Relaxed structures: ZrPtGe

Superlattices of ZrPtGe and ZrNiGe were built with (001) interfaces. Each has n planes of Pt and then n of Ni, and n was varied. Each stands free: its atoms and lattice relaxed, so the two kinds of layer share one in-plane lattice. The two pure crystals are given unstrained, in the same structure.

Zr2NiPtGe2 (P-4m2), 2 + 2 superlattice, relaxed in PBEsol:
{"group": "P-4m2", "cell": {"a": 4.215, "c": 12.072}, "sites": [["Ge", "1a", 0, 0, 0], ["Ge", "1d", 0, 0, 0.5], ["Ge", "2f", 0.5, 0.5, 0.2392], ["Ni", "2g", 0, 0.5, 0.8812], ["Pt", "2g", 0, 0.5, 0.3689], ["Zr", "1b", 0.5, 0.5, 0], ["Zr", "1c", 0.5, 0.5, 0.5], ["Zr", "2e", 0, 0, 0.2356]]}

Zr2NiPtGe2 (P-4m2), 3 + 3 superlattice, relaxed in PBEsol:
{"group": "P-4m2", "cell": {"a": 4.215, "c": 18.106}, "sites": [["Ge", "2g", 0, 0.5, 0.0788], ["Ge", "2g", 0, 0.5, 0.4124], ["Ge", "2g", 0, 0.5, 0.7613], ["Ni", "1a", 0, 0, 0], ["Ni", "2f", 0.5, 0.5, 0.1583], ["Pt", "1c", 0.5, 0.5, 0.5], ["Pt", "2e", 0, 0, 0.325], ["Zr", "2g", 0, 0.5, 0.2361], ["Zr", "2g", 0, 0.5, 0.5876], ["Zr", "2g", 0, 0.5, 0.9207]]}

Zr2NiPtGe2 (P-4m2), 4 + 4 superlattice, relaxed in PBEsol:
{"group": "P-4m2", "cell": {"a": 4.216, "c": 24.138}, "sites": [["Ge", "1b", 0.5, 0.5, 0], ["Ge", "1c", 0.5, 0.5, 0.5], ["Ge", "2e", 0, 0, 0.1185], ["Ge", "2e", 0, 0, 0.3686], ["Ge", "2f", 0.5, 0.5, 0.2384], ["Ni", "2g", 0, 0.5, 0.0594], ["Ni", "2g", 0, 0.5, 0.8219], ["Pt", "2g", 0, 0.5, 0.3031], ["Pt", "2g", 0, 0.5, 0.5657], ["Zr", "1a", 0, 0, 0], ["Zr", "1d", 0, 0, 0.5], ["Zr", "2e", 0, 0, 0.2365], ["Zr", "2f", 0.5, 0.5, 0.1188], ["Zr", "2f", 0.5, 0.5, 0.3686]]}
